Relaxed structures: FeCo4Ni4

In FeCo4Ni4, one Ni atom in 12 was replaced by Pd or Pt. All runs used one cell of 27 atoms, in which the atoms and the lattice relaxed.

Pd substituting for Ni in FeCo4Ni4 (I4/mmm), 1 in 12, spin-polarized, relaxed in r2SCAN:
{"group": "Imm2", "cell": {"a": 7.434, "b": 10.707, "c": 7.427}, "sites": [["Co", "4c", 0.1605, 0.5, 0.833], ["Co", "4c", 0.1693, 0.5, 0.1694], ["Co", "8e", 0.1699, 0.1663, 0.8306], ["Co", "8e", 0.1715, 0.1693, 0.166], ["Fe", "2a", 0, 0, 0.994], ["Fe", "4d", 0, 0.332, 0.0002], ["Ni", "2a", 0, 0, 0.6713], ["Ni", "4c", 0.1658, 0.5, 0.501], ["Ni", "4d", 0, 0.3324, 0.6654], ["Ni", "4d", 0, 0.3335, 0.3341], ["Ni", "8e", 0.1684, 0.1691, 0.5021], ["Pd", "2a", 0, 0, 0.334]]}

Pd substituting for Ni in FeCo4Ni4 (I4/mmm), 1 in 12, spin-polarized, relaxed in PBEsol:
{"group": "Imm2", "cell": {"a": 7.413, "b": 10.482, "c": 7.407}, "sites": [["Co", "4c", 0.1613, 0.5, 0.1671], ["Co", "4c", 0.1678, 0.5, 0.8318], ["Co", "8e", 0.1685, 0.1664, 0.1681], ["Co", "8e", 0.1707, 0.1692, 0.8347], ["Fe", "2a", 0, 0, 0.0051], ["Fe", "4d", 0, 0.3325, 0.9999], ["Ni", "2a", 0, 0, 0.3277], ["Ni", "4c", 0.1677, 0.5, 0.4997], ["Ni", "4d", 0, 0.3327, 0.3324], ["Ni", "4d", 0, 0.3334, 0.6679], ["Ni", "8e", 0.1705, 0.1688, 0.498], ["Pd", "2a", 0, 0, 0.6667]]}

Pt substituting for Ni in FeCo4Ni4 (I4/mmm), 1 in 12, spin-polarized, relaxed in r2SCAN:
{"group": "Imm2", "cell": {"a": 7.449, "b": 10.694, "c": 7.44}, "sites": [["Co", "4c", 0.161, 0.5, 0.8326], ["Co", "4c", 0.1684, 0.5, 0.1704], ["Co", "8e", 0.1697, 0.1664, 0.8308], ["Co", "8e", 0.1727, 0.1695, 0.1661], ["Fe", "2a", 0, 0, 0.9926], ["Fe", "4d", 0, 0.3322, 0.0003], ["Ni", "2a", 0, 0, 0.6704], ["Ni", "4c", 0.1653, 0.5, 0.5008], ["Ni", "4d", 0, 0.3324, 0.6656], ["Ni", "4d", 0, 0.3334, 0.3341], ["Ni", "8e", 0.1687, 0.1689, 0.5024], ["Pt", "2a", 0, 0, 0.3325]]}

Pt substituting for Ni in FeCo4Ni4 (I4/mmm), 1 in 12, spin-polarized, relaxed in PBEsol:
{"group": "Imm2", "cell": {"a": 7.422, "b": 10.488, "c": 7.415}, "sites": [["Co", "4c", 0.1613, 0.5, 0.8328], ["Co", "4c", 0.1672, 0.5, 0.1689], ["Co", "8e", 0.1685, 0.1665, 0.8321], ["Co", "8e", 0.171, 0.1693, 0.1652], ["Fe", "2a", 0, 0, 0.994], ["Fe", "4d", 0, 0.3325, 0.0002], ["Ni", "2a", 0, 0, 0.6719], ["Ni", "4c", 0.1674, 0.5, 0.5001], ["Ni", "4d", 0, 0.3328, 0.6677], ["Ni", "4d", 0, 0.3337, 0.3322], ["Ni", "8e", 0.1705, 0.1687, 0.5022], ["Pt", "2a", 0, 0, 0.3322]]}
